Cd2BeSeTe2 (I-4m2)

Cd2BeSeTe2 was derived from Cd2HgSeTe2 (I-4m2; itself made from CdTe by substitution) by replacing Hg by Be.

The geometry is from PBEsol (Quantum ESPRESSO, 45 Ry cutoff) under symmetry constraints. Single-point runs followed with the hybrid B3LYP (VASP). Values from the machine-learned potential PET-OMat-S follow a separate relaxation.

Computing times, on virtual CPUs of a shared server
Method | k-points | One run
PBEsol (Quantum ESPRESSO) | 6×6×6 | 2.4 min on 1 CPU
r2SCAN (VASP) | 6×6×6 | not given
B3LYP (VASP) | 3×3×3 | not given
PET-OMat-S | n/a | under 1 s on 1 CPU
One run is the wall time to compute the 6-atom cell from scratch, at fixed geometry with those k-points, plus any analysis of its bands, orbitals and charges, which differs between methods.

Spin-orbit coupling is left out of the properties listed below, though the crystal holds Te. For the thermal conductivity, force constants were fitted to randomly displaced supercells, with k-meshes of their own, for the phonons' Boltzmann equation with three-phonon, four-phonon and isotope scattering. The crystal is perfect, ordered and at its 0 K volume, and conduction by electrons is left out. With PBEsol, half of 51 measured crystals came within a fifth and nine in ten within a factor of 1.7, not counting the softest and most anharmonic, for which no value is given. A random alloy can conduct several times less than an ordered one. A learned potential lacks long-range dipole forces, and is typically 10 to 25% from DFT.

The crystal is tetragonal (I-4m2). Its primitive cell in POSCAR format:
Cd2BeSeTe2
1.0
0 -4.2418 0
-4.2418 0 0
2.1209 -2.1209 -9.3232
Se Cd Te Be
1 2 2 1
Direct
0.25 0.25 0.5
0.6663 0.3337 0.6675
0.3337 0.6663 0.3325
0.9306 0.5694 0.1389
0.5694 0.9306 0.8611
0 0 0

Band gap (eV): PBEsol gives 0.92, B3LYP gives 2.19
Formation energy (eV/atom): PBEsol gives −0.385, PET-OMat-S gives −0.447
Volume per atom (Å³): PBEsol gives 27.96, PET-OMat-S gives 29.32
Mean lattice thermal conductivity at 300 K (W/(m K)): PBEsol gives 6.01, PET-OMat-S gives 5.97

In PBEsol the gap is direct; the valence edge is mainly Te p.

At 0 K, PBEsol finds no imaginary vibration at the zone centre.